Crystal record: La2AgCuSe4 (Pma2)

This crystal was derived from La2AuCuSe4 (Pc; itself made from NdCuSe2 by substitution) by replacing Au by Ag.

We optimised the atoms and lattice with plane-wave PBEsol in Quantum ESPRESSO, keeping the symmetry. We then ran the hybrid HSE06 (VASP) on the result. For comparison we relaxed it with the machine-learned potential SevenNet-0.

Computing times, on virtual CPUs of a shared server
Method | k-points | One run
PBEsol (Quantum ESPRESSO) | 4×3×3 | 7.3 min on 8 CPUs
r2SCAN+D4 (VASP) | 4×3×3 | not given
HSE06 (VASP) | 2×2×2 | not given
SevenNet-0 | n/a | under 1 s on 1 CPU
One run is the wall time to compute the 16-atom cell from scratch, at fixed geometry with those k-points, plus any analysis of its bands, orbitals and charges, which differs between methods.

A machine-learned potential finds that this structure, once disturbed, distorts and gains at least 17 meV per atom.

{"space_group": "Pma2 (No. 28)", "abc_angstrom": [7.647, 7.568, 6.473], "angles": [90, 90, 90], "sites": [["Cu", "2b", 0, 0.5, 0.9627], ["Se", "2a", 0, 0, 0.4263], ["Se", "2b", 0, 0.5, 0.5901], ["Se", "2c", 0.25, 0.1751, 0.8735], ["Se", "2c", 0.25, 0.6448, 0.111], ["La", "2c", 0.75, 0.2089, 0.6786], ["La", "2c", 0.25, 0.2914, 0.3284], ["Ag", "2a", 0, 0, 0.0294]]}

Property | Method and value
Band gap (eV) | PBEsol gives 0.94, HSE06 gives 1.76
Formation energy (eV/atom) | PBEsol gives −1.299, SevenNet-0 gives −1.311
Volume per atom (Å³) | PBEsol gives 23.41, SevenNet-0 gives 25.11
Harmonic-mean electron mass (m_e) | PBEsol gives 0.352
Harmonic-mean hole mass (m_e) | PBEsol gives 0.76

In PBEsol the gap is direct. PBEsol in the program GPAW has no result, as it didn't converge within the allowed steps.

At 0 K, SevenNet-0 finds a vibration that is very soft or unstable.